Relaxed structures: Ga4Se3S

Sheets with different numbers of (001) layers were taken from layered Ga4Se3S, stacked as in the bulk. Indices refer to the conventional cell of the ordered crystal (Pmc21). On the hexagonal axes of the simpler crystal in which S and Se aren't told apart, (001) is of the type {0001}. Each sheet stands free in vacuum, and its atoms and in-plane lattice relaxed.

Ga4Se3S (Pmc21), relaxed in HSE06+D3 (VASP):
{"group": "Pmc2_1", "cell": {"a": 3.715, "b": 6.434, "c": 16.291}, "sites": [["Ga", "2a", 0, 0.3287, 0.3265], ["Ga", "2a", 0, 0.3324, 0.176], ["Ga", "2b", 0.5, 0.1621, 0.8264], ["Ga", "2b", 0.5, 0.1662, 0.6761], ["S", "2b", 0.5, 0.1664, 0.3887], ["Se", "2a", 0, 0.3333, 0.898], ["Se", "2a", 0, 0.3336, 0.6044], ["Se", "2b", 0.5, 0.1665, 0.1038]]}

Ga4Se3S (Pmc21), relaxed in r2SCAN+D4 (our DFT code):
{"group": "Pmc2_1", "cell": {"a": 3.713, "b": 6.426, "c": 16.068}, "sites": [["Ga", "2a", 0, 0.3288, 0.327], ["Ga", "2a", 0, 0.3323, 0.1755], ["Ga", "2b", 0.5, 0.1621, 0.8269], ["Ga", "2b", 0.5, 0.1664, 0.6756], ["S", "2b", 0.5, 0.1664, 0.3903], ["Se", "2a", 0, 0.3332, 0.8995], ["Se", "2a", 0, 0.3336, 0.6029], ["Se", "2b", 0.5, 0.1663, 0.1023]]}

A sheet of Ga4Se3S (Pmc21), 1 layer, relaxed in HSE06+D3 (VASP):
8
Lattice="3.7189 0 0 0 6.4404 0 0 0 17.8699" pbc="T T F"
Se 0 2.149 6.544
Se 1.859 5.368 6.532
Ga 1.859 1.072 7.715
Ga 0 4.3 7.712
Ga 1.859 1.047 10.168
Ga 0 4.322 10.166
S 1.859 5.369 11.177
Se 0 2.148 11.339

A sheet of Ga4Se3S (Pmc21), 1 layer, relaxed in rVV10 (our DFT code):
8
Lattice="3.7894 0 0 0 6.5573 0 0 0 17.8699" pbc="T T F"
Se 0 2.188 6.504
Se 1.895 5.467 6.493
Ga 1.895 1.093 7.705
Ga 0 4.378 7.699
Ga 1.895 1.067 10.181
Ga 0 4.398 10.178
S 1.895 5.467 11.207
Se 0 2.186 11.383

A sheet of Ga4Se3S (Pmc21), 1 layer, relaxed in r2SCAN+D3(BJ) (our DFT code):
8
Lattice="3.7108 0 0 0 6.4219 0 0 0 17.8699" pbc="T T F"
Se 1.855 5.353 6.541
Se 0 2.143 6.551
Ga 1.855 1.07 7.725
Ga 0 4.287 7.721
Ga 1.855 1.045 10.157
Ga 0 4.308 10.155
S 1.855 5.354 11.169
Se 0 2.141 11.332

A sheet of Ga4Se3S (Pmc21), 1 layer, relaxed in r2SCAN+D4 (our DFT code):
8
Lattice="3.7107 0 0 0 6.4216 0 0 0 17.8699" pbc="T T F"
Se 1.855 5.353 6.541
Se 0 2.143 6.551
Ga 1.855 1.07 7.725
Ga 0 4.287 7.721
Ga 1.855 1.045 10.157
Ga 0 4.308 10.155
S 1.855 5.353 11.169
Se 0 2.141 11.332

A sheet of Ga4Se3S (Pmc21), 2 layers, relaxed in HSE06+D3 (VASP):
16
Lattice="3.7089 0 0 0 6.4226 0 0 0 25.8634" pbc="T T F"
Se 0 2.141 6.431
Se 1.854 5.349 6.414
Ga 1.854 1.063 7.603
Ga 0 4.287 7.602
Ga 1.854 1.038 10.054
Ga 0 4.309 10.055
S 1.854 5.351 11.072
Se 0 2.138 11.223
Se 1.854 1.071 14.639
Se 0 4.284 14.644
Ga 0 2.14 15.817
Ga 1.854 5.355 15.82
Ga 0 2.118 18.27
Ga 1.854 5.38 18.272
S 1.854 1.072 19.284
Se 0 4.284 19.45

A sheet of Ga4Se3S (Pmc21), 2 layers, relaxed in rVV10 (our DFT code):
16
Lattice="3.7928 0 0 0 6.5634 0 0 0 25.8634" pbc="T T F"
Se 0 2.191 6.5
Se 1.896 5.469 6.48
Ga 1.896 1.088 7.693
Ga 0 4.385 7.691
Ga 1.896 1.061 10.168
Ga 0 4.406 10.172
S 1.896 5.471 11.208
Se 0 2.186 11.362
Se 1.896 1.09 14.503
Se 0 4.377 14.502
Ga 0 2.186 15.702
Ga 1.896 5.467 15.708
Ga 0 2.164 18.181
Ga 1.896 5.495 18.186
S 1.896 1.092 19.206
Se 0 4.377 19.388

A sheet of Ga4Se3S (Pmc21), 2 layers, relaxed in r2SCAN+D3(BJ) (our DFT code):
16
Lattice="3.7109 0 0 0 6.4222 0 0 0 25.8634" pbc="T T F"
Se 0 2.143 6.543
Se 1.855 5.35 6.525
Ga 1.855 1.064 7.711
Ga 0 4.289 7.711
Ga 1.855 1.038 10.141
Ga 0 4.311 10.145
S 1.855 5.352 11.163
Se 0 2.139 11.307
Se 1.855 1.068 14.554
Se 0 4.283 14.555
Ga 0 2.139 15.727
Ga 1.855 5.351 15.732
Ga 0 2.118 18.161
Ga 1.855 5.377 18.164
S 1.855 1.07 19.172
Se 0 4.283 19.34

A sheet of Ga4Se3S (Pmc21), 2 layers, relaxed in r2SCAN+D4 (our DFT code):
16
Lattice="3.7123 0 0 0 6.4244 0 0 0 25.8634" pbc="T T F"
Se 0 2.143 6.532
Se 1.856 5.351 6.515
Ga 1.856 1.064 7.7
Ga 0 4.289 7.699
Ga 1.856 1.038 10.13
Ga 0 4.311 10.133
S 1.856 5.353 11.15
Se 0 2.138 11.296
Se 1.856 1.07 14.566
Se 0 4.286 14.567
Ga 0 2.141 15.739
Ga 1.856 5.354 15.744
Ga 0 2.12 18.172
Ga 1.856 5.38 18.175
S 1.856 1.072 19.183
Se 0 4.286 19.351
